Computed properties of FeNiO2 (C2/m)

The starting structure is that of NiO (Fm-3m), with half of the Ni replaced by Fe in one ordered arrangement.

How was it computed?
The geometry is from PBE (GPAW, 800 eV cutoff) under symmetry constraints. Single-point runs followed with PBEsol (VASP).

Computing times, on virtual CPUs of a shared server
Method | k-points | One run
PBE (GPAW) | 14×8×8 | 16 min on 8 CPUs
One run is the wall time to compute the 8-atom cell from scratch, at fixed geometry with those k-points, plus any analysis of its bands, orbitals and charges, which differs between methods.

The density of states is a broadened average over interpolated bands, and can be 20% or more from the value at the Fermi level itself. The orbitals' densities at the program's own Fermi level add up to more than the PBE density of states. Two such values in three are over 10% too low, and some by half. PBE often misses the gap of magnetic compounds like this one. Bulk FeNiO2 was computed with one antiparallel order, which can lower its symmetry. At its relaxed geometry under PBE, the parallel order ends about 155 meV per magnetic atom higher, and no other order was tried.

Where are the atoms?
Monoclinic, C2/m (No. 12), with a = 5.359 Å, b = 2.905 Å, c = 5.157 Å, β = 107.1°
O 4i (0.243, 0, 0.748)
Fe 2a (0, 0, 0)
Ni 2d (0, 1/2, 1/2)

What is known of its stability?
The machine-learned potential MACE-MPA-0 relaxes the crystal into a higher symmetry, or very nearly so.

What does the calculation predict?
Method | Formation energy (eV/atom) | Volume per atom (Å³) | Density of states within 0.4 eV of E_F (states/eV per atom)
PBE | −0.702 | 9.59 | 0.71
PBEsol | n/a | n/a | 0.77

It has no band gap in PBE, and the states at the Fermi level are mainly Fe d and Ni d.